Li4NBr (R-3m)

The starting structure is a calculated one, made by putting other elements into a structure from the Materials Project or the Crystallography Open Database and relaxing it with the learned potential PET-OMat.

Method
The geometry is from HSE06 (VASP, 520 eV cutoff) under symmetry constraints. Single-point runs followed with RPA@r2SCAN (VASP). Values from r2SCAN (VASP) follow a separate relaxation.

Computing times, on virtual CPUs of a shared Intel Xeon server
Method | k-points | One run
HSE06 (VASP) | 5×5×5 | 8.7 min on 2 CPUs
r2SCAN (VASP) | 8×8×8 | 3.8 min on 1 CPU
LAK (VASP) | 8×8×8 | 3.8 min on 1 CPU
DD-RSH-CAM (VASP) | 5×5×5 | 3.8 min on 4 CPUs
RPA@r2SCAN (VASP) | n/a | 34 min on 16 CPUs
One run is the wall time to compute the 6-atom cell from scratch, at fixed geometry with those k-points, plus any analysis of its bands, orbitals and charges, which differs between methods. One run of DD-RSH-CAM (VASP) leaves out the run for its permittivity. Semilocal runs correct the energies, forces and stresses of HSE06 (VASP) for a coarse k-mesh, and a single run's time leaves them out. The RPA's time for a cell covers about twenty starts of its program, on the primitive cell and several k-meshes, which count as one run.

The formation energy's elemental references include the Br2 molecule. The RPA's numerical error is about 5 meV per atom in a crystal with a clear gap and 15 in one without, or at times three times that, so it doesn't resolve smaller differences. The HSE06 k-mesh is coarse, which can put its gap about 0.05 eV off.

Properties
Method | Band gap (eV) | Formation energy (eV/atom) | Volume per atom (Å³) | Harmonic-mean electron mass (m_e)
HSE06 | 2.79 | −0.851 | 13.48 | n/a
r2SCAN | 2.19 | −0.960 | 13.48 | 0.403
RPA@r2SCAN | n/a | −0.931 | n/a | n/a

In HSE06 the gap is indirect; the valence edge is mainly N p. The hybrid DD-RSH-CAM in the program VASP disagrees on the band gap, giving 3.62 eV. MS-PBEl in the program VASP has no result, as its relaxation didn't settle in 14 steps.

Stability
At 0 K, PBEsol in the program VASP finds no imaginary vibration at the zone centre.

Structure
The crystal is trigonal (R-3m). Its primitive cell in POSCAR format:
Li4NBr
1.0
1.848 3.2008 0
-1.848 3.2008 0
0 -2.1339 6.8377
Li N Br
4 1 1
Direct
0.0923 0.0923 0.2768
0.9077 0.9077 0.7232
0.3427 0.3427 0.028
0.6573 0.6573 0.972
0 0 0
0.5 0.5 0.5